Relaxed structures: HfO2

A uniaxial stress strained HfO2 along [100]. Positive strain is tensile. The atoms and the rest of the lattice relaxed, so that the only stress is the imposed one.

HfO2 (Pca21), -2% uniaxial strain along [100], relaxed in PBEsol (VASP):
{"group": "Pca2_1", "cell": {"a": 5.101, "b": 5.032, "c": 5.042}, "sites": [["Hf", "4a", 0.0322, 0.2675, 0.2422], ["O", "4a", 0.1314, 0.0725, 0.881], ["O", "4a", 0.2376, 0.5404, 0.4898]]}

HfO2 (Pca21), -1% uniaxial strain along [100], relaxed in PBEsol (VASP):
{"group": "Pca2_1", "cell": {"a": 5.153, "b": 5.015, "c": 5.031}, "sites": [["Hf", "4a", 0.0328, 0.2677, 0.2422], ["O", "4a", 0.1318, 0.0723, 0.8803], ["O", "4a", 0.2364, 0.5406, 0.4905]]}

HfO2 (Pca21), +1% uniaxial strain along [100], relaxed in PBEsol (VASP):
{"group": "Pca2_1", "cell": {"a": 5.257, "b": 4.982, "c": 5.011}, "sites": [["Hf", "4a", 0.0339, 0.268, 0.2419], ["O", "4a", 0.1324, 0.0716, 0.8792], ["O", "4a", 0.2333, 0.5405, 0.4918]]}

HfO2 (Pca21), +2% uniaxial strain along [100], relaxed in PBEsol (VASP):
{"group": "Pca2_1", "cell": {"a": 5.309, "b": 4.967, "c": 5.003}, "sites": [["Hf", "4a", 0.0345, 0.268, 0.2415], ["O", "4a", 0.1326, 0.0711, 0.8789], ["O", "4a", 0.2312, 0.5401, 0.4926]]}

HfO2 (Pca21), +2% uniaxial strain along [100], other dimensions held, relaxed in PBEsol (VASP):
{"group": "Pca2_1", "cell": {"a": 5.309, "b": 4.998, "c": 5.021}, "sites": [["Hf", "4a", 0.0342, 0.2673, 0.2404], ["O", "4a", 0.1339, 0.0689, 0.8811], ["O", "4a", 0.2293, 0.538, 0.4915]]}
